Relaxed structures: GaB3N2As2

In GaB3N2As2, every Ga atom was replaced by Al or In. Each began in the structure of GaB3N2As2, and the atoms and the lattice relaxed within its symmetry.

GaB3N2As2 (R3m), unstable to distortion according to a learned potential, relaxed in PBEsol (VASP):
{"group": "R3m", "cell": {"a": 3.174, "c": 30.925}, "sites": [["As", "3a", 0, 0, 0.0644], ["As", "3a", 0, 0, 0.8216], ["B", "3a", 0, 0, 0.2481], ["B", "3a", 0, 0, 0.5142], ["B", "3a", 0, 0, 0.7555], ["Ga", "3a", 0, 0, 0.9855], ["N", "3a", 0, 0, 0.2963], ["N", "3a", 0, 0, 0.5643]]}

AlB3N2As2 (R3m), unstable to distortion according to a learned potential, relaxed in PBEsol (VASP):
{"group": "R3m", "cell": {"a": 3.149, "c": 30.966}, "sites": [["Al", "3a", 0, 0, 0.9838], ["As", "3a", 0, 0, 0.0637], ["As", "3a", 0, 0, 0.8215], ["B", "3a", 0, 0, 0.2486], ["B", "3a", 0, 0, 0.5147], ["B", "3a", 0, 0, 0.7557], ["N", "3a", 0, 0, 0.2972], ["N", "3a", 0, 0, 0.5647]]}

InB3N2As2 (R3m), unstable to distortion according to a learned potential, relaxed in PBEsol (VASP):
{"group": "R3m", "cell": {"a": 3.263, "c": 31.973}, "sites": [["As", "3a", 0, 0, 0.0695], ["As", "3a", 0, 0, 0.8227], ["B", "3a", 0, 0, 0.2457], ["B", "3a", 0, 0, 0.5137], ["B", "3a", 0, 0, 0.7584], ["In", "3a", 0, 0, 0.9871], ["N", "3a", 0, 0, 0.2912], ["N", "3a", 0, 0, 0.5616]]}

InB3N2As2 (R3m), held on the lattice of GaB3N2As2, relaxed in PBEsol (VASP):
{"group": "R3m", "cell": {"a": 3.174, "c": 30.925}, "sites": [["As", "3a", 0, 0, 0.1777], ["As", "3a", 0, 0, 0.9309], ["B", "3a", 0, 0, 0.2419], ["B", "3a", 0, 0, 0.4867], ["B", "3a", 0, 0, 0.7548], ["In", "3a", 0, 0, 0.0118], ["N", "3a", 0, 0, 0.4378], ["N", "3a", 0, 0, 0.7084]]}
